Relaxed structures: ScInAl2N4

One point defect at a time was put into ScInAl2N4: N vacancy (next to 1 Al, 2 In and 1 Sc); Sc interstitial; Li interstitial. The perfect cell has 32 atoms. Its lattice was held, and the atoms relaxed.

A neutral N vacancy (next to 1 Al, 2 In and 1 Sc) in ScInAl2N4 (Pm), 32-atom cell, spin-polarized, relaxed in PBE (VASP):
31
Lattice="0 -5.8997 -5.199 0 -5.9277 5.1991 -6.6284 -0.014 5.1991" pbc="T T T"
Al -1.681 -6.934 -2.578
N -1.668 -5.089 -2.144
Sc 0 -3.897 -2.122
N 0 -7.77 -1.905
Al -3.309 -7.869 0.003
Al 0 -7.767 -0.003
Al 0 -1.874 0.012
In -1.784 -5.038 0.079
In -5.219 -4.944 0.062
N 0 -3.779 0.293
N -3.451 -3.773 0.525
N -4.95 -7.126 0.712
N -1.649 -7.119 0.702
N -1.678 -1.212 0.712
Sc 0 -3.885 2.473
Sc -3.297 -9.806 2.634
Al -4.948 -6.948 2.621
Al -1.649 -6.919 2.636
Sc -3.332 -3.892 2.634
N -1.638 -5.042 2.966
N -4.96 -5.103 3.055
N -3.293 -7.743 3.294
N 0 -7.68 3.302
N -3.335 -1.829 3.294
Al -3.319 -7.883 5.202
In -4.844 -5.052 5.278
In -1.41 -4.958 5.261
N -3.177 -3.787 5.724
N -4.979 -7.133 5.901
Al -4.979 -6.933 7.835
N -4.99 -5.056 8.165

A neutral Sc interstitial in ScInAl2N4 (Pm), 32-atom cell, spin-polarized, relaxed in PBE (VASP):
33
Lattice="0 -5.8997 -5.199 0 -5.9277 5.1991 -6.6284 -0.014 5.1991" pbc="T T T"
Al -1.657 -6.712 -2.583
N -1.657 -4.756 -2.491
N -0.044 -7.579 -1.925
Sc -1.657 -3.431 -0.58
Al -3.314 -7.924 -0.076
Al 0 -7.924 -0.076
In -4.547 -4.962 -0.105
In -1.657 -5.712 0.511
N -1.657 -1.107 0.665
N -4.79 -7.021 0.761
N -3.301 -3.456 0.787
N -0.013 -3.456 0.787
N -1.657 -7.821 1.013
Sc -3.389 -9.688 2.197
Sc -6.553 -3.774 2.197
Al -4.957 -6.868 2.662
Al -1.657 -7.099 2.818
Sc -3.325 -3.878 2.805
N -1.657 -5.217 2.895
N -5.064 -5.02 2.919
N -3.271 -1.679 3.274
N -3.342 -7.807 3.462
In -5.396 -4.976 5.094
In -1.657 -5.009 5.167
N -6.452 -9.81 5.274
N -3.491 -3.896 5.274
Al -3.497 -7.652 5.384
Al -6.446 -1.739 5.384
N -5.152 -7.035 5.96
Al -4.986 -6.882 7.861
Sc -6.617 -3.892 8.004
N -4.879 -5.034 8.118
N -6.601 -7.821 8.661

A neutral Li interstitial in ScInAl2N4 (Pm), 32-atom cell, relaxed in PBE (VASP):
33
Lattice="0 -5.8997 -5.199 0 -5.9277 5.1991 -6.6284 -0.014 5.1991" pbc="T T T"
Al -1.668 -6.977 -2.55
Sc -0.012 -3.918 -2.424
N -1.709 -5.118 -2.18
N -0.012 -7.766 -1.872
Al -3.353 -7.907 0.022
Al -0.012 -7.919 0.043
In -1.701 -5.097 0.024
Al -0.012 -1.998 0.02
In -4.965 -5.009 0.198
N -0.012 -3.828 0.379
N -3.286 -3.782 0.592
N -0.012 -9.67 0.695
N -4.999 -7.179 0.733
N -1.692 -7.162 0.689
N -1.654 -1.265 0.733
Sc -0.012 -3.814 2.459
Al -4.985 -6.991 2.649
Al -1.748 -7.008 2.584
Sc -3.391 -9.871 2.68
Sc -3.262 -3.957 2.68
N -4.943 -5.132 3.019
N -1.576 -5.127 3.049
N -3.333 -7.803 3.31
N -0.012 -7.723 3.295
N -3.32 -1.889 3.31
Li -0.012 -5.912 3.753
Al -3.299 -7.921 5.221
In -4.952 -5.111 5.223
In -1.688 -5.023 5.397
N -3.367 -3.796 5.791
N -4.961 -7.176 5.888
Al -4.904 -7.022 7.783
N -5.076 -5.141 8.248
